Monoclinic W2S3Te from first principles

The starting structure is that of WS2 (P6_3/mmc), with 1/4 of the S replaced by Te in one ordered arrangement.

The geometry is from r2SCAN+D3(BJ) (VASP, 450 eV cutoff) under symmetry constraints. Single-point runs followed with the hybrid HSE06+D3(BJ) (VASP). Values from rev-vdW-DF2 (VASP) follow a separate relaxation.

Computing times, on virtual CPUs of a shared AMD EPYC server
Method | k-points | One run
r2SCAN+D3(BJ) (VASP) | 8×5×8 | not given
r2SCAN+D3(BJ) (GPAW) | 8×5×8 | 33 min on 8 CPUs
rev-vdW-DF2 (VASP) | 8×5×8 | not given
r2SCAN-L (VASP) | 8×5×8 | not given
GLLB-SC (GPAW) | 8×5×8 | 56 min on 2 CPUs
HSE12s (VASP) | 5×3×5 | not given
HSE06+D3(BJ) (VASP) | 5×3×5 | not given
One run is the wall time to compute the 12-atom cell from scratch, at fixed geometry with those k-points, plus any analysis of its bands, orbitals and charges, which differs between methods. Semilocal runs correct the energies, forces and stresses of HSE12s (VASP) and HSE06+D3(BJ) (VASP) for a coarse k-mesh, and a single run's time leaves them out.

Spin-orbit coupling is left out of the properties listed below, though the crystal holds Te and W. The formation energy's elemental references include the S8 molecule. The HSE06+D3(BJ) k-mesh is coarse, which can put its gap about 0.05 eV off.

data_W2S3Te
_symmetry_space_group_name_H-M 'C2/m'
_symmetry_Int_Tables_number 12
_cell_length_a 26.398
_cell_length_b 3.257
_cell_length_c 5.601
_cell_angle_alpha 90
_cell_angle_beta 99.76
_cell_angle_gamma 90
loop_
_atom_site_label
_atom_site_fract_x
_atom_site_fract_y
_atom_site_fract_z
S1 0.1924 0 0.3716
S2 0.31 0 0.1326
S3 0.074 0 0.2753
Te1 0.4421 0 0.2371
W1 0.3675 0 0.5164
W2 0.8673 0 0.0058

Property | Method and value
Band gap (eV) | r2SCAN+D3(BJ) gives 0.78, HSE06+D3(BJ) gives 1.16, rev-vdW-DF2 gives 0.66
Formation energy (eV/atom) | r2SCAN+D3(BJ) gives −0.729, rev-vdW-DF2 gives −0.713
Volume per atom (Å³) | r2SCAN+D3(BJ) gives 19.78, rev-vdW-DF2 gives 19.79
Harmonic-mean electron mass (m_e) | r2SCAN+D3(BJ) gives 0.559, HSE06+D3(BJ) gives 0.528, rev-vdW-DF2 gives 0.564

In r2SCAN+D3(BJ) the gap is indirect; the valence edge is mainly W d and S p; the conduction edge is mainly W d. The machine-learned potential PET-OMAD-S+D3(BJ) disagrees on the volume per atom, giving 18.11 Å³.

At 0 K, the machine-learned potential PET-OMAD-S+D3(BJ) finds no imaginary vibration in a supercell of 48 atoms.